Relaxed structures: HfTaNb4N6

The amount of Bi in HfTaNb4N6 was varied, by putting it in place of one Nb atom (site 1 of 2) in cells of 48 and 12 atoms. In each cell the atoms and the lattice relaxed.

HfTaNb4N6 (P-6m2), relaxed in LDA (SIESTA):
{"group": "P-6m2", "cell": {"a": 2.961, "c": 16.483}, "sites": [["Hf", "1a", 0, 0, 0], ["N", "2i", "2/3", "1/3", 0.0857], ["N", "2i", "2/3", "1/3", 0.2505], ["N", "2i", "2/3", "1/3", 0.4176], ["Nb", "2g", 0, 0, 0.3333], ["Nb", "2h", "1/3", "2/3", 0.1666], ["Ta", "1d", "1/3", "2/3", 0.5]]}

Bi substituting for Nb (site 1 of 2) in HfTaNb4N6 (P-6m2), 6.25% Bi, relaxed in r2SCAN (our DFT code):
{"group": "P3m1", "cell": {"a": 6.021, "c": 16.811}, "sites": [["Bi", "1a", 0, 0, 0.8316], ["Hf", "1b", "1/3", "2/3", 0.0055], ["Hf", "3d", 0.3328, 0.1664, 0.0018], ["N", "1c", "2/3", "1/3", 0.0872], ["N", "1c", "2/3", "1/3", 0.2508], ["N", "1c", "2/3", "1/3", 0.4167], ["N", "1c", "2/3", "1/3", 0.5811], ["N", "1c", "2/3", "1/3", 0.7497], ["N", "1c", "2/3", "1/3", 0.9159], ["N", "3d", 0.1649, 0.3297, 0.0885], ["N", "3d", 0.1649, 0.3298, 0.5797], ["N", "3d", 0.1667, 0.3335, 0.251], ["N", "3d", 0.1668, 0.3336, 0.4165], ["N", "3d", 0.177, 0.3541, 0.9219], ["N", "3d", 0.1798, 0.3596, 0.742], ["Nb", "1a", 0, 0, 0.1686], ["Nb", "1b", "1/3", "2/3", 0.333], ["Nb", "1b", "1/3", "2/3", 0.6606], ["Nb", "3d", 0.0018, 0.5009, 0.8346], ["Nb", "3d", 0.3335, 0.1667, 0.3331], ["Nb", "3d", 0.3356, 0.1678, 0.665], ["Nb", "3d", 0.5002, 0.0005, 0.1679], ["Ta", "1a", 0, 0, 0.4982], ["Ta", "3d", 0.5002, 0.0003, 0.4985]]}

Bi substituting for Nb (site 1 of 2) in HfTaNb4N6 (P-6m2), 6.25% Bi, relaxed in PBEsol (our DFT code):
{"group": "P3m1", "cell": {"a": 5.997, "c": 16.629}, "sites": [["Bi", "1a", 0, 0, 0.8316], ["Hf", "1b", "1/3", "2/3", 0.006], ["Hf", "3d", 0.3333, 0.1667, 0.0018], ["N", "1c", "2/3", "1/3", 0.0878], ["N", "1c", "2/3", "1/3", 0.2512], ["N", "1c", "2/3", "1/3", 0.4166], ["N", "1c", "2/3", "1/3", 0.5813], ["N", "1c", "2/3", "1/3", 0.7492], ["N", "1c", "2/3", "1/3", 0.9152], ["N", "3d", 0.1643, 0.3287, 0.5797], ["N", "3d", 0.1647, 0.3294, 0.0891], ["N", "3d", 0.1667, 0.3335, 0.2514], ["N", "3d", 0.1669, 0.3338, 0.4164], ["N", "3d", 0.1774, 0.3548, 0.9213], ["N", "3d", 0.1804, 0.3607, 0.7416], ["Nb", "1a", 0, 0, 0.169], ["Nb", "1b", "1/3", "2/3", 0.3331], ["Nb", "1b", "1/3", "2/3", 0.6597], ["Nb", "3d", 0.0018, 0.5009, 0.8342], ["Nb", "3d", 0.3335, 0.1667, 0.3333], ["Nb", "3d", 0.3354, 0.1677, 0.6649], ["Nb", "3d", 0.5002, 0.0004, 0.1683], ["Ta", "1a", 0, 0, 0.4979], ["Ta", "3d", 0.5002, 0.0004, 0.4985]]}

Bi substituting for Nb (site 1 of 2) in HfTaNb4N6 (P-6m2), 6.25% Bi, relaxed in HSE06 (our DFT code):
{"group": "P3m1", "cell": {"a": 5.994, "c": 16.705}, "sites": [["Bi", "1a", 0, 0, 0.8309], ["Hf", "1b", "1/3", "2/3", 0.0054], ["Hf", "3d", 0.3325, 0.1662, 0.0014], ["N", "1c", "2/3", "1/3", 0.0874], ["N", "1c", "2/3", "1/3", 0.2506], ["N", "1c", "2/3", "1/3", 0.4161], ["N", "1c", "2/3", "1/3", 0.5818], ["N", "1c", "2/3", "1/3", 0.7501], ["N", "1c", "2/3", "1/3", 0.9154], ["N", "3d", 0.1648, 0.3295, 0.0889], ["N", "3d", 0.1648, 0.3296, 0.5803], ["N", "3d", 0.1667, 0.3334, 0.2509], ["N", "3d", 0.1668, 0.3336, 0.4159], ["N", "3d", 0.1772, 0.3545, 0.9213], ["N", "3d", 0.1805, 0.3609, 0.7424], ["Nb", "1a", 0, 0, 0.1687], ["Nb", "1b", "1/3", "2/3", 0.3329], ["Nb", "1b", "1/3", "2/3", 0.6608], ["Nb", "3d", 0.002, 0.501, 0.8346], ["Nb", "3d", 0.3334, 0.1667, 0.333], ["Nb", "3d", 0.3359, 0.1679, 0.6653], ["Nb", "3d", 0.5002, 0.0005, 0.1678], ["Ta", "1a", 0, 0, 0.4984], ["Ta", "3d", 0.5002, 0.0004, 0.4987]]}

Bi substituting for Nb (site 1 of 2) in HfTaNb4N6 (P-6m2), 25% Bi, relaxed in r2SCAN (our DFT code):
12
Lattice="3.0576 -0.0001 0.0002 -1.5289 2.6481 0 0.0013 0.0008 18.2353" pbc="T T T"
Hf 2.917 0.079 0.505
N 1.388 0.962 2.045
Nb -0.141 1.845 3.34
N 1.387 0.962 4.74
Nb 2.916 0.079 6.108
N 1.387 0.962 7.499
Ta -0.142 1.844 8.867
N 1.387 0.961 10.175
Nb 2.915 0.078 11.62
N 1.387 0.961 12.782
Bi 1.39 0.963 15.101
N 1.389 0.963 17.667

Bi substituting for Nb (site 1 of 2) in HfTaNb4N6 (P-6m2), 25% Bi, relaxed in PBEsol (our DFT code):
12
Lattice="3.0447 0 -0.0001 -1.5223 2.6367 0 -0.0004 -0.0001 18.0314" pbc="T T T"
Hf 2.903 0.078 0.515
N 1.381 0.957 2.03
Nb -0.141 1.836 3.307
N 1.381 0.957 4.685
Nb 2.903 0.079 6.038
N 1.381 0.957 7.406
Ta -0.142 1.836 8.759
N 1.381 0.958 10.057
Nb 2.904 0.079 11.478
N 1.381 0.958 12.629
Bi 1.38 0.957 14.968
N 1.38 0.957 17.45

Bi substituting for Nb (site 1 of 2) in HfTaNb4N6 (P-6m2), 25% Bi, relaxed in LDA (SIESTA):
12
Lattice="3.0272 0 0.0004 -1.5136 2.6216 0 0.0022 0.0013 17.9953" pbc="T T T"
Hf 2.888 0.079 0.519
N 1.374 0.953 2.021
Nb -0.139 1.826 3.297
N 1.374 0.953 4.674
Nb 2.888 0.079 6.025
N 1.374 0.952 7.394
Ta -0.14 1.826 8.739
N 1.373 0.952 10.029
Nb 2.886 0.078 11.452
N 1.372 0.951 12.6
Bi 1.378 0.955 14.952
N 1.377 0.954 17.426
